Relaxed structures: Fe2As

Biaxial strain was applied to Fe2As in the (001) plane. Positive strain is tensile. The atoms and the rest of the lattice relaxed, so that the only stress is the imposed one.

Fe2As (P4/nmm), -0.75% biaxial strain in the (001) plane, spin-polarized, relaxed in PBE (VASP):
{"group": "P4/nmm", "origin": 2, "cell": {"a": 3.643, "c": 5.819}, "sites": [["As", "2c", 0.25, 0.25, 0.2664], ["Fe", "2a", 0.25, 0.75, 0], ["Fe", "2c", 0.25, 0.25, 0.6822]]}

Fe2As (P4/nmm), +0.75% biaxial strain in the (001) plane, spin-polarized, relaxed in PBE (VASP):
{"group": "P4/nmm", "origin": 2, "cell": {"a": 3.698, "c": 5.75}, "sites": [["As", "2c", 0.25, 0.25, 0.2648], ["Fe", "2a", 0.25, 0.75, 0], ["Fe", "2c", 0.25, 0.25, 0.6877]]}

Fe2As (P4/nmm), +1.5% biaxial strain in the (001) plane, spin-polarized, relaxed in PBE (VASP):
{"group": "P4/nmm", "origin": 2, "cell": {"a": 3.725, "c": 5.717}, "sites": [["As", "2c", 0.25, 0.25, 0.2643], ["Fe", "2a", 0.25, 0.75, 0], ["Fe", "2c", 0.25, 0.25, 0.6902]]}

Fe2As (P4/nmm), +1.5% biaxial strain in the (001) plane, other dimensions held, spin-polarized, relaxed in PBE (VASP):
{"group": "P4/nmm", "origin": 2, "cell": {"a": 3.725, "c": 5.784}, "sites": [["As", "2c", 0.25, 0.25, 0.2637], ["Fe", "2a", 0.25, 0.75, 0], ["Fe", "2c", 0.25, 0.25, 0.6898]]}
